Relaxed structures: FeSn2

In FeSn2, the spins of the Fe atoms were started parallel, alternating in sign from one plane of Fe to the next, or absent. The atoms, the lattice and the sizes of the moments relaxed in each state.

FeSn2 (Fddd), spins ferromagnetic, relaxed in PBEsol:
{"group": "Fddd", "origin": 2, "cell": {"a": 5.302, "b": 9.258, "c": 17.932}, "sites": [["Fe", "16g", 0.125, 0.125, 0.4986], ["Sn", "16f", 0.125, 0.2898, 0.625], ["Sn", "16g", 0.125, 0.125, 0.0429]]}

FeSn2 (Fddd), spins ferromagnetic, relaxed in HSE06 (doubtful):
{"group": "Fddd", "origin": 2, "cell": {"a": 5.506, "b": 9.346, "c": 18.933}, "sites": [["Fe", "16g", 0.125, 0.125, 0.4988], ["Sn", "16f", 0.125, 0.2918, 0.625], ["Sn", "16g", 0.125, 0.125, 0.044]]}

FeSn2 (Fddd), spins alternating (001) planes, relaxed in PBEsol:
{"group": "Fddd", "origin": 2, "cell": {"a": 5.303, "b": 9.36, "c": 17.639}, "sites": [["Fe", "16g", 0.125, 0.125, 0.4979], ["Sn", "16f", 0.125, 0.2881, 0.625], ["Sn", "16g", 0.125, 0.125, 0.0421]]}

FeSn2 (Fddd), spins alternating (001) planes, relaxed in HSE06:
{"group": "Fddd", "origin": 2, "cell": {"a": 5.537, "b": 9.496, "c": 18.729}, "sites": [["Fe", "16g", 0.125, 0.125, 0.2512], ["Sn", "16f", 0.125, 0.2923, 0.125], ["Sn", "16g", 0.125, 0.125, 0.5428]]}

FeSn2 (Fddd), spins alternating (010) planes, relaxed in PBEsol:
{"group": "Fddd", "origin": 2, "cell": {"a": 5.248, "b": 9.57, "c": 17.324}, "sites": [["Fe", "16g", 0.125, 0.125, 0.4957], ["Sn", "16f", 0.125, 0.2848, 0.625], ["Sn", "16g", 0.125, 0.125, 0.0408]]}

FeSn2 (Fddd), spins alternating (010) planes, relaxed in HSE06:
{"group": "Fddd", "origin": 2, "cell": {"a": 5.602, "b": 10.097, "c": 17.525}, "sites": [["Fe", "16g", 0.125, 0.125, 0.4992], ["Sn", "16f", 0.125, 0.2942, 0.625], ["Sn", "16g", 0.125, 0.125, 0.04]]}

FeSn2 (Fddd), no spin, relaxed in PBEsol:
{"group": "Fddd", "origin": 2, "cell": {"a": 5.217, "b": 9.529, "c": 17.239}, "sites": [["Fe", "16g", 0.125, 0.125, 0.2546], ["Sn", "16f", 0.125, 0.284, 0.125], ["Sn", "16g", 0.125, 0.125, 0.5405]]}

FeSn2 (Fddd), no spin, relaxed in HSE06:
{"group": "Fddd", "origin": 2, "cell": {"a": 5.179, "b": 9.653, "c": 17.086}, "sites": [["Fe", "16g", 0.125, 0.125, 0.496], ["Sn", "16f", 0.125, 0.2825, 0.625], ["Sn", "16g", 0.125, 0.125, 0.0391]]}
